Relaxed structures: La3Tl4Sn2

In La3Tl4Sn2, a fraction x of the Tl atoms was replaced by Al. Every composition used one cell of 9 atoms with 4 of these sites, and the atoms and the lattice relaxed.

La3Tl4Sn2 (C2/m), relaxed in TM (VASP):
{"group": "C2/m", "cell": {"a": 12.045, "b": 4.858, "c": 9.427, "beta": 106.6}, "sites": [["La", "2a", 0, 0, 0], ["La", "4i", 0.1747, 0.5, 0.6595], ["Sn", "4i", 0.1317, 0.5, 0.2981], ["Tl", "4i", 0.0031, 0, 0.3437], ["Tl", "4i", 0.181, 0.5, 0.0069]]}

La3AlTl3Sn2 (Cm), relaxed in PBEsol (VASP):
{"group": "Cm", "cell": {"a": 12.081, "b": 4.704, "c": 9.264, "beta": 103.53}, "sites": [["Al", "2a", 0.479, 0.5, 0.6429], ["La", "2a", 0.0015, 0, 0.9957], ["La", "2a", 0.1682, 0.5, 0.663], ["La", "2a", 0.328, 0, 0.3397], ["Sn", "2a", 0.1375, 0.5, 0.3039], ["Sn", "2a", 0.3733, 0, 0.6981], ["Tl", "2a", 0.0095, 0, 0.356], ["Tl", "2a", 0.1828, 0.5, 0.0096], ["Tl", "2a", 0.3202, 0, 0.9909]]}

La3AlTl3Sn2 (Cm), relaxed in TM (VASP):
{"group": "Cm", "cell": {"a": 12.031, "b": 4.736, "c": 9.284, "beta": 104.54}, "sites": [["Al", "2a", 0.4763, 0.5, 0.6412], ["La", "2a", 0.003, 0, 0.9953], ["La", "2a", 0.1687, 0.5, 0.6614], ["La", "2a", 0.3264, 0, 0.3419], ["Sn", "2a", 0.1322, 0.5, 0.2986], ["Sn", "2a", 0.377, 0, 0.7019], ["Tl", "2a", 0.0096, 0, 0.3573], ["Tl", "2a", 0.1863, 0.5, 0.0112], ["Tl", "2a", 0.3206, 0, 0.9912]]}

La3Al2Tl2Sn2 (Cm), relaxed in PBEsol (VASP):
{"group": "Cm", "cell": {"a": 11.941, "b": 4.621, "c": 9.139, "beta": 102.77}, "sites": [["Al", "2a", 0.3032, 0, 0.969], ["Al", "2a", 0.4753, 0.5, 0.6439], ["La", "2a", 0.001, 0, 0.9981], ["La", "2a", 0.1664, 0.5, 0.6662], ["La", "2a", 0.3295, 0, 0.3324], ["Sn", "2a", 0.1349, 0.5, 0.3006], ["Sn", "2a", 0.3734, 0, 0.7056], ["Tl", "2a", 0.0135, 0, 0.3633], ["Tl", "2a", 0.2028, 0.5, 0.0208]]}

La3Al2Tl2Sn2 (Cm), relaxed in TM (VASP):
{"group": "Cm", "cell": {"a": 11.901, "b": 4.643, "c": 9.15, "beta": 103.67}, "sites": [["Al", "2a", 0.2983, 0, 0.9628], ["Al", "2a", 0.4698, 0.5, 0.6401], ["La", "2a", 0.0017, 0, 0.9979], ["La", "2a", 0.1665, 0.5, 0.6666], ["La", "2a", 0.3295, 0, 0.3329], ["Sn", "2a", 0.1308, 0.5, 0.2961], ["Sn", "2a", 0.377, 0, 0.7096], ["Tl", "2a", 0.0172, 0, 0.3675], ["Tl", "2a", 0.2092, 0.5, 0.0266]]}

La3Al3TlSn2 (Cm), relaxed in PBEsol (VASP):
{"group": "Cm", "cell": {"a": 11.773, "b": 4.55, "c": 9.039, "beta": 103.41}, "sites": [["Al", "2a", 0.034, 0, 0.3745], ["Al", "2a", 0.2106, 0.5, 0.0467], ["Al", "2a", 0.4677, 0.5, 0.6222], ["La", "2a", 0.1684, 0.5, 0.6661], ["La", "2a", 0.3335, 0, 0.3344], ["La", "2a", 0.4988, 0.5, 0.9999], ["Sn", "2a", 0.1198, 0.5, 0.2892], ["Sn", "2a", 0.3846, 0, 0.7067], ["Tl", "2a", 0.2827, 0, 0.9602]]}

La3Al4Sn2 (C2/m), relaxed in PBEsol (VASP):
{"group": "C2/m", "cell": {"a": 11.671, "b": 4.505, "c": 8.919, "beta": 103.14}, "sites": [["Al", "4i", 0.0439, 0, 0.3842], ["Al", "4i", 0.2329, 0.5, 0.0558], ["La", "2a", 0, 0, 0], ["La", "4i", 0.1659, 0.5, 0.6685], ["Sn", "4i", 0.1158, 0.5, 0.2795]]}
